Computed properties of W3Se4Te2 (P-3m1)

This crystal was built from Pt3Se4Te2 (P-3m1; itself made from PtSe2 by substitution) by replacing Pt by W.

The geometry is from r2SCAN+rVV10 (our DFT code, 500 eV cutoff) under symmetry constraints. Single-point runs followed with the hybrid HSE06 (our DFT code). Values from rVV10 (our DFT code) and LDA (VASP) follow a separate relaxation.

Computing times, on virtual CPUs of a shared AMD EPYC server
Method | k-points | One run
r2SCAN+rVV10 (our DFT code) | 10×10×2 | 58 s on 1 CPU
rVV10 (our DFT code) | 10×10×2 | 46 s on 1 CPU
LDA (VASP) | 10×10×2 | not given
r2SCAN+rVV10 (our DFT code, second run) | 10×10×2 | 50 s on 2 CPUs
HSE06 (our DFT code) | 10×10×2 | 55 s on 8 CPUs
N12-SX (VASP) | 5×5×1 | not given
One run is the wall time to compute the 9-atom cell from scratch, at fixed geometry with those k-points, plus any analysis of its bands, orbitals and charges, which differs between methods.

The cell's proportions changed by 49% as it relaxed. A machine-learned potential finds that this structure, once disturbed, distorts and gains at least 170 meV per atom. HSE06 tends to make a metal's bands too wide and its moments too large, so a GGA is often nearer to measurement. The density of states is a broadened average over interpolated bands, and can be 20% or more from the value at the Fermi level itself.

Formation energy (eV/atom): r2SCAN+rVV10 gives −0.171, rVV10 gives −0.061, LDA gives −0.188
Volume per atom (Å³): r2SCAN+rVV10 gives 22.40, rVV10 gives 23.14, LDA gives 21.26
Density of states at E_F (states/eV per atom): r2SCAN+rVV10 gives 0.28, HSE06 gives 0.22, rVV10 gives 0.37, LDA gives 0.26
Highest phonon at Γ (cm⁻¹): r2SCAN+rVV10 gives 269, rVV10 gives 249

It has no band gap in r2SCAN+rVV10, and the states at the Fermi level are mainly W d and Se p. It has none in HSE06 either. VdW-DF2 in the program VASP disagrees on the volume per atom, giving 25.69 Å³.

At 0 K, r2SCAN+rVV10 finds no imaginary vibration at the zone centre, though rVV10 finds a vibration that is very soft or unstable.

data_W3Se4Te2
_symmetry_space_group_name_H-M 'P-3m1'
_symmetry_Int_Tables_number 164
_cell_length_a 3.37
_cell_length_b 3.37
_cell_length_c 20.5
_cell_angle_alpha 90
_cell_angle_beta 90
_cell_angle_gamma 120
loop_
_atom_site_label
_atom_site_fract_x
_atom_site_fract_y
_atom_site_fract_z
Se1 0.6667 0.3333 0.4196
Se2 0.3333 0.6667 0.2668
Te1 0.6667 0.3333 0.0933
W1 0 0 0.1878
W2 0 0 0.5